Relaxed structures: BaPtZnIn

Films of BaPtZnIn with (11-20) faces were cut to different thicknesses. Each has the bulk's composition, and bare surfaces. Indices refer to the conventional cell of the ordered crystal (R3m). The in-plane lattice was held at the bulk's, and all atoms relaxed.

BaPtZnIn (R3m), relaxed in PBEsol:
{"group": "R3m", "cell": {"a": 4.476, "c": 17.818}, "sites": [["Ba", "3a", 0, 0, 0.0001], ["In", "3a", 0, 0, 0.8062], ["Pt", "3a", 0, 0, 0.2017], ["Zn", "3a", 0, 0, 0.5378]]}

BaPtZnIn (R3m), relaxed in r2SCAN+SOC:
{"group": "R3m", "cell": {"a": 4.501, "c": 18.188}, "sites": [["Ba", "3a", 0, 0, 0.9996], ["In", "3a", 0, 0, 0.1924], ["Pt", "3a", 0, 0, 0.7989], ["Zn", "3a", 0, 0, 0.4632]]}

The (11-20) surface of BaPtZnIn (R3m), 4.5 Å film, relaxed in r2SCAN:
8
Lattice="6.6008 0.0694 0 -3.1495 7.1389 0 0 0 15.2468" pbc="T T F"
In 1.932 5.195 5.956
Ba 5.14 1.927 6.217
Zn 1.783 0.495 6.895
Pt 2.161 2.928 7.337
Pt 0.586 6.498 7.909
Zn 0.208 4.065 8.352
Ba 3.565 5.496 9.03
In 3.507 1.625 9.291

The (11-20) surface of BaPtZnIn (R3m), 4.5 Å film, relaxed in PBEsol:
8
Lattice="6.4793 0.0343 0 -3.1289 7.0921 0 0 0 15.2468" pbc="T T F"
In 1.926 5.18 5.971
Ba 5.013 1.864 6.228
Zn 1.704 0.455 6.909
Pt 2.115 2.895 7.321
Pt 0.55 6.441 7.926
Zn 0.14 4.001 8.338
Ba 3.449 5.41 9.019
In 3.49 1.634 9.275

The (11-20) surface of BaPtZnIn (R3m), 4.5 Å film, relaxed in r2SCAN+SOC:
8
Lattice="6.5967 0.0705 0 -3.1462 7.1313 0 0 0 15.2468" pbc="T T F"
In 1.915 5.185 5.957
Ba 5.146 1.935 6.225
Zn 1.796 0.496 6.87
Pt 2.153 2.922 7.335
Pt 0.58 6.487 7.912
Zn 0.223 4.061 8.377
Ba 3.573 5.5 9.021
In 3.489 1.619 9.29

The (11-20) surface of BaPtZnIn (R3m), 6.7 Å film, relaxed in r2SCAN:
12
Lattice="6.6008 0.0694 0 -3.1495 7.1389 0 0 0 17.4937" pbc="T T F"
Ba 4.853 3.464 6.182
In 1.502 4.947 6.596
Zn -0.3 7.056 6.57
Pt 1.879 2.249 6.816
In 3.58 1.498 8.747
Zn 0.609 3.255 8.747
Pt -0.121 5.671 8.747
Ba -2.939 7.127 8.747
Pt 1.879 2.249 10.678
In 1.502 4.947 10.898
Zn -0.3 7.056 10.924
Ba 4.853 3.464 11.311

The (11-20) surface of BaPtZnIn (R3m), 6.7 Å film, relaxed in PBEsol:
12
Lattice="6.4793 0.0343 0 -3.1289 7.0921 0 0 0 17.4937" pbc="T T F"
Ba 4.754 3.43 6.214
In 1.485 4.906 6.647
Zn -0.35 6.987 6.568
Pt 1.839 2.222 6.836
In 3.546 1.467 8.747
Zn 0.497 3.179 8.747
Pt -0.186 5.608 8.747
Ba -2.905 7.079 8.747
Pt 1.839 2.222 10.658
In 1.485 4.906 10.847
Zn -0.35 6.987 10.926
Ba 4.754 3.43 11.279

The (11-20) surface of BaPtZnIn (R3m), 6.7 Å film, relaxed in r2SCAN+SOC:
12
Lattice="6.5967 0.0705 0 -3.1462 7.1313 0 0 0 17.4937" pbc="T T F"
Ba 4.862 3.457 6.185
In 1.509 4.943 6.596
Zn -0.311 7.048 6.575
Pt 1.872 2.247 6.807
In 3.562 1.502 8.747
Zn 0.621 3.254 8.747
Pt -0.105 5.67 8.747
Ba -2.947 7.118 8.747
Pt 1.872 2.247 10.686
In 1.509 4.943 10.898
Zn -0.311 7.048 10.919
Ba 4.862 3.457 11.308

The (11-20) surface of BaPtZnIn (R3m), 9.0 Å film, relaxed in r2SCAN:
16
Lattice="6.6008 0.0694 0 -3.1495 7.1389 0 0 0 19.7405" pbc="T T F"
Ba 4.823 3.374 6.249
In 1.478 4.908 6.485
Zn -0.275 7.041 6.542
Pt 1.887 2.214 6.753
Ba 0.094 0.032 8.547
Zn 0.904 3.342 8.792
Pt 0.01 5.744 8.756
In 3.359 1.505 8.933
In 1.785 5.074 10.808
Zn -0.671 6.911 10.948
Pt 1.584 2.174 10.985
Ba -1.481 3.602 11.194
Pt 0.312 5.783 12.987
Zn 1.3 3.472 13.198
In 3.052 1.339 13.256
Ba 3.248 6.944 13.491

The (11-20) surface of BaPtZnIn (R3m), 9.0 Å film, relaxed in PBEsol:
16
Lattice="6.4793 0.0343 0 -3.1289 7.0921 0 0 0 19.7405" pbc="T T F"
Ba 4.741 3.345 6.328
In 1.458 4.867 6.513
Zn -0.303 6.981 6.542
Pt 1.848 2.188 6.765
Ba 0.093 0.033 8.548
Zn 0.833 3.282 8.799
Pt -0.056 5.678 8.751
In 3.294 1.472 8.954
In 1.729 5.018 10.787
Zn -0.731 6.828 10.942
Pt 1.508 2.132 10.99
Ba -1.472 3.579 11.192
Pt 0.283 5.734 12.976
In 3.023 1.321 13.228
Zn 1.261 3.435 13.199
Ba 3.177 6.892 13.413

The (11-20) surface of BaPtZnIn (R3m), 9.0 Å film, relaxed in r2SCAN+SOC:
16
Lattice="6.5967 0.0705 0 -3.1462 7.1313 0 0 0 19.7405" pbc="T T F"
Ba 4.826 3.37 6.244
In 1.469 4.899 6.481
Zn -0.278 7.039 6.551
Pt 1.88 2.217 6.744
Ba 0.089 0.03 8.551
Zn 0.918 3.337 8.796
Pt 0.023 5.737 8.755
In 3.35 1.506 8.924
In 1.777 5.072 10.816
Zn -0.655 6.902 10.944
Pt 1.596 2.171 10.986
Ba -1.484 3.596 11.19
Pt 0.307 5.782 12.997
Zn 1.295 3.474 13.189
In 3.042 1.333 13.26
Ba 3.253 6.935 13.497
